Crystal record: MnSbTe (P3m1)

The starting structure is a calculated one from the Alexandria database (agm003159838).

The geometry is from rVV10 (our DFT code, 420 eV cutoff) under symmetry constraints. Single-point runs followed with the hybrid HSE06 (our DFT code) and the hybrid HISS (our DFT code). Values from r2SCAN+rVV10 (VASP) follow a separate relaxation.

Computing times, on virtual CPUs of a shared AMD EPYC server
Method | k-points | One run
rVV10 (our DFT code) | 11×11×6 | 54 s on 1 CPU
r2SCAN+rVV10 (VASP) | 11×11×6 | not given
HISS (our DFT code) | 6×6×4 | 93 s on 2 CPUs
HSE06 (our DFT code) | 10×10×6 | 75 s on 8 CPUs
One run is the wall time to compute the 3-atom cell from scratch, at fixed geometry with those k-points, plus any analysis of its bands, orbitals and charges, which differs between methods.

The formation energy's elemental references include antiferromagnetic fcc Mn. HSE06 tends to make a metal's bands too wide and its moments too large, so a GGA is often nearer to measurement. HISS is a doubly range-separated hybrid on PBE, with exact exchange only at middle range. The density of states is a broadened average over interpolated bands, and can be 20% or more from the value at the Fermi level itself. Bulk MnSbTe was computed with parallel spins. At its relaxed geometry under rVV10, the lower of two antiparallel starts ends within 15 meV per magnetic atom, so the true order is left open. The geometry comes from the rVV10 functional, which tends to make lattice constants too large, by up to about 3%.

The crystal is trigonal (P3m1). Its primitive cell in extended XYZ format, in Å:
3
Lattice="3.866 0 0 -1.933 3.348 0 0 0 5.906" pbc="T T T"
Mn 0 0 0.001
Sb 0 2.232 1.532
Te 1.933 1.116 4.411

At 0 K, rVV10 finds no imaginary vibration at the zone centre.

Property | Method and value
Formation energy (eV/atom) | rVV10 gives 0.007, r2SCAN+rVV10 gives −0.165
Spin moment per atom (μB) | rVV10 gives 0.90, HSE06 gives 1.00, r2SCAN+rVV10 gives 0.96, HISS gives 1.00
Volume per atom (Å³) | rVV10 gives 25.48, r2SCAN+rVV10 gives 25.12
Bulk modulus (GPa) | rVV10 gives 36, r2SCAN+rVV10 gives 32
Density of states at E_F (states/eV per atom) | rVV10 gives 0.50, HSE06 gives 0.42, r2SCAN+rVV10 gives 0.45
Shear modulus (GPa) | rVV10 gives 14, r2SCAN+rVV10 gives 7

It has no band gap in rVV10, and the states at the Fermi level are mainly Sb p, Mn d and Te p. It has none in HSE06 either. OFR2 in the program VASP has no result, as it failed a test of convergence.